Relaxed structures: PbFCl

Hydrostatic pressure was applied to PbFCl. The atoms and the lattice relaxed at each pressure.

PbFCl (P4/nmm), at 2 GPa, relaxed in PBEsol (VASP):
{"group": "P4/nmm", "origin": 2, "cell": {"a": 4.029, "c": 7.09}, "sites": [["Cl", "2c", 0.25, 0.25, 0.3546], ["F", "2a", 0.25, 0.75, 0], ["Pb", "2c", 0.25, 0.25, 0.7901]]}

PbFCl (P4/nmm), at 4 GPa, relaxed in PBEsol (VASP):
{"group": "P4/nmm", "origin": 2, "cell": {"a": 3.994, "c": 7.02}, "sites": [["Cl", "2c", 0.25, 0.25, 0.3554], ["F", "2a", 0.25, 0.75, 0], ["Pb", "2c", 0.25, 0.25, 0.7885]]}

PbFCl (P4/nmm), at 6 GPa, relaxed in PBEsol (VASP):
{"group": "P4/nmm", "origin": 2, "cell": {"a": 3.963, "c": 6.962}, "sites": [["Cl", "2c", 0.25, 0.25, 0.3559], ["F", "2a", 0.25, 0.75, 0], ["Pb", "2c", 0.25, 0.25, 0.7872]]}
